Computed properties of Mg5Au6Ga (Immm)

The starting structure is a calculated one from the Alexandria database (agm006100171).

Method
Structure relaxed by r2SCAN in the program VASP. Relaxed separately: the machine-learned potential MACE-MPA-0.

Computing times, on virtual CPUs of a shared Intel Xeon server
Method | k-points | One run
r2SCAN (VASP) | 6×6×6 | not given
r2SCAN (GPAW) | 6×6×6 | 9 min on 8 CPUs
MVS (VASP) | 6×6×6 | not given
MACE-MPA-0 | n/a | under 1 s on 1 CPU
One run is the wall time to compute the 12-atom cell from scratch, at fixed geometry with those k-points, plus any analysis of its bands, orbitals and charges, which differs between methods.

The density of states is a broadened average over interpolated bands, and can be 20% or more from the value at the Fermi level itself.

Structure
{"space_group": "Immm (No. 71)", "abc_angstrom": [4.628, 6.436, 13.908], "angles": [90, 90, 90], "sites": [["Mg", "2a", 0, 0, 0], ["Mg", "4i", 0, 0, 0.3279], ["Mg", "4j", 0.5, 0, 0.1661], ["Ga", "2d", 0, 0.5, 0], ["Au", "4h", 0, 0.2436, 0.5], ["Au", "8l", 0, 0.2542, 0.1629]]}

Properties
Method | Formation energy (eV/atom) | Volume per atom (Å³) | Bulk modulus (GPa) | Density of states within 0.4 eV of E_F (states/eV per atom)
r2SCAN | −0.548 | 17.26 | n/a | 0.26
MACE-MPA-0 | −0.536 | 17.83 | 78 | n/a

It has no band gap in r2SCAN, and the states at the Fermi level are mainly Au d and Au p.

Stability
At 0 K, MACE-MPA-0 finds no imaginary vibration in a supercell of 48 atoms.